Relaxed structures: MnNiB2P2

Biaxial strain was applied to MnNiB2P2 in the (010) plane. Positive strain is tensile. Indices refer to the conventional cell of the ordered crystal (Pm). The atoms and the rest of the lattice relaxed, so that the only stress is the imposed one.

MnNiB2P2 (Pm), -2.4% biaxial strain in the (010) plane, spin-polarized, relaxed in PBEsol:
{"group": "Pm", "cell": {"a": 4.382, "b": 3.081, "c": 4.851, "beta": 108.99}, "sites": [["B", "1a", 0.3563, 0, 0.7498], ["B", "1b", 0.6576, 0.5, 0.3326], ["Mn", "1a", 0.8043, 0, 0.0877], ["Ni", "1b", 0.1787, 0.5, 0.4525], ["P", "1a", 0.3241, 0, 0.1421], ["P", "1b", 0.679, 0.5, 0.7353]]}

MnNiB2P2 (Pm), -1.2% biaxial strain in the (010) plane, spin-polarized, relaxed in PBEsol:
{"group": "Pm", "cell": {"a": 4.436, "b": 3.043, "c": 4.911, "beta": 108.99}, "sites": [["B", "1a", 0.658, 0, 0.3332], ["B", "1b", 0.3572, 0.5, 0.7531], ["Mn", "1b", 0.8044, 0.5, 0.0862], ["Ni", "1a", 0.1788, 0, 0.4537], ["P", "1a", 0.6759, 0, 0.7323], ["P", "1b", 0.3257, 0.5, 0.1416]]}

MnNiB2P2 (Pm), +1.2% biaxial strain in the (010) plane, spin-polarized, relaxed in PBEsol:
{"group": "Pm", "cell": {"a": 4.543, "b": 2.973, "c": 5.03, "beta": 108.99}, "sites": [["B", "1a", 0.6596, 0, 0.3344], ["B", "1b", 0.3587, 0.5, 0.7585], ["Mn", "1b", 0.8034, 0.5, 0.0839], ["Ni", "1a", 0.1802, 0, 0.4561], ["P", "1a", 0.6708, 0, 0.7276], ["P", "1b", 0.3274, 0.5, 0.1396]]}

MnNiB2P2 (Pm), +2.4% biaxial strain in the (010) plane, spin-polarized, relaxed in PBEsol:
{"group": "Pm", "cell": {"a": 4.597, "b": 2.94, "c": 5.09, "beta": 108.99}, "sites": [["B", "1a", 0.3593, 0, 0.7609], ["B", "1b", 0.66, 0.5, 0.3344], ["Mn", "1a", 0.8026, 0, 0.0825], ["Ni", "1b", 0.181, 0.5, 0.458], ["P", "1a", 0.3283, 0, 0.1387], ["P", "1b", 0.6688, 0.5, 0.7255]]}

MnNiB2P2 (Pm), +2.4% biaxial strain in the (010) plane, other dimensions held, spin-polarized, relaxed in PBEsol:
{"group": "Pm", "cell": {"a": 4.597, "b": 3.007, "c": 5.09, "beta": 108.99}, "sites": [["B", "1a", 0.3623, 0, 0.7596], ["B", "1b", 0.6569, 0.5, 0.3338], ["Mn", "1a", 0.8039, 0, 0.0841], ["Ni", "1b", 0.1806, 0.5, 0.4558], ["P", "1a", 0.3303, 0, 0.1401], ["P", "1b", 0.666, 0.5, 0.7266]]}
